Crystal record: Sc6Zn5In (Cmmm)

Sc6Zn5In was modelled from Sc6Zn5Al (Cmmm) by replacing Al by In.

How was it computed?
VASP relaxed the cell in r2SCAN, with PBE PAW potentials (Sc_sv, Zn, In_d), a 450 eV cutoff, Gaussian smearing of 0.1 eV. A copy was also relaxed with PBEsol (VASP), the machine-learned potential PET-MAD-S 1.6 and N12 (VASP).

Computing times, on virtual CPUs of a shared Intel Xeon server
Method | k-points | One run
r2SCAN (VASP) | 7×7×5 | not given
r2SCAN (GPAW) | 7×7×5 | 24 min on 8 CPUs
PBEsol (VASP) | 7×7×5 | not given
N12 (VASP) | 7×7×5 | not given
PET-MAD-S 1.6 | n/a | under 1 s on 1 CPU
One run is the wall time to compute the 12-atom cell from scratch, at fixed geometry with those k-points, plus any analysis of its bands, orbitals and charges, which differs between methods.

N12 is a nonseparable gradient functional of the Minnesota family, fitted to molecules and solids. The density of states is a broadened average over interpolated bands, and can be 20% or more from the value at the Fermi level itself.

Where are the atoms?
data_Sc6Zn5In
_symmetry_space_group_name_H-M 'Cmmm'
_symmetry_Int_Tables_number 65
_cell_length_a 4.766
_cell_length_b 14.311
_cell_length_c 6.758
_cell_angle_alpha 90
_cell_angle_beta 90
_cell_angle_gamma 90
loop_
_atom_site_label
_atom_site_fract_x
_atom_site_fract_y
_atom_site_fract_z
In1 0 0.5 0.5
Sc1 0 0 0.2379
Sc2 0 0.3286 0.2435
Zn1 0 0.5 0
Zn2 0 0.1648 0
Zn3 0 0.167 0.5

What does the calculation predict?
Formation energy (eV/atom): r2SCAN gives −0.439, PBEsol gives −0.399, PET-MAD-S 1.6 gives −0.455, N12 gives −0.335
Volume per atom (Å³): r2SCAN gives 19.21, PBEsol gives 18.66, PET-MAD-S 1.6 gives 19.25, N12 gives 18.85
Bulk modulus (GPa): PET-MAD-S 1.6 gives 73
Density of states within 0.4 eV of E_F (states/eV per atom): r2SCAN gives 0.70, PBEsol gives 0.81, N12 gives 0.81

It has no band gap in r2SCAN, and the states at the Fermi level are mainly Sc d.

What is known of its stability?
At 0 K, PET-MAD-S 1.6 finds no imaginary vibration in a supercell of 24 atoms.